Relaxed structures: Pb3Se2Te

In Pb3Se2Te, every Pb atom was replaced by Ge, Cd or Sn. Each began in the structure of Pb3Se2Te, and the atoms and the lattice relaxed within its symmetry.

Pb3Se2Te (Immm), relaxed in PBEsol (VASP):
{"group": "Immm", "cell": {"a": 4.39, "b": 6.237, "c": 13.181}, "sites": [["Pb", "2c", 0, 0, 0.5], ["Pb", "4i", 0, 0, 0.1769], ["Se", "4j", 0, 0.5, 0.1633], ["Te", "2b", 0, 0.5, 0.5]]}

Cd3Se2Te (Immm), unstable to distortion according to a learned potential, relaxed in PBEsol (VASP):
{"group": "Immm", "cell": {"a": 4.031, "b": 5.802, "c": 12.31}, "sites": [["Cd", "2c", 0, 0, 0.5], ["Cd", "4i", 0, 0, 0.1801], ["Se", "4j", 0, 0.5, 0.1654], ["Te", "2b", 0, 0.5, 0.5]]}

Sn3Se2Te (Immm), relaxed in PBEsol (VASP):
{"group": "Immm", "cell": {"a": 4.286, "b": 6.086, "c": 12.845}, "sites": [["Se", "4j", 0, 0.5, 0.1626], ["Sn", "2c", 0, 0, 0.5], ["Sn", "4i", 0, 0, 0.177], ["Te", "2b", 0, 0.5, 0.5]]}

Sn3Se2Te (Immm), held on the lattice of Pb3Se2Te, relaxed in PBEsol (VASP):
{"group": "Immm", "cell": {"a": 4.39, "b": 6.236, "c": 13.181}, "sites": [["Se", "4j", 0, 0.5, 0.1636], ["Sn", "2c", 0, 0, 0.5], ["Sn", "4i", 0, 0, 0.1768], ["Te", "2b", 0, 0.5, 0.5]]}
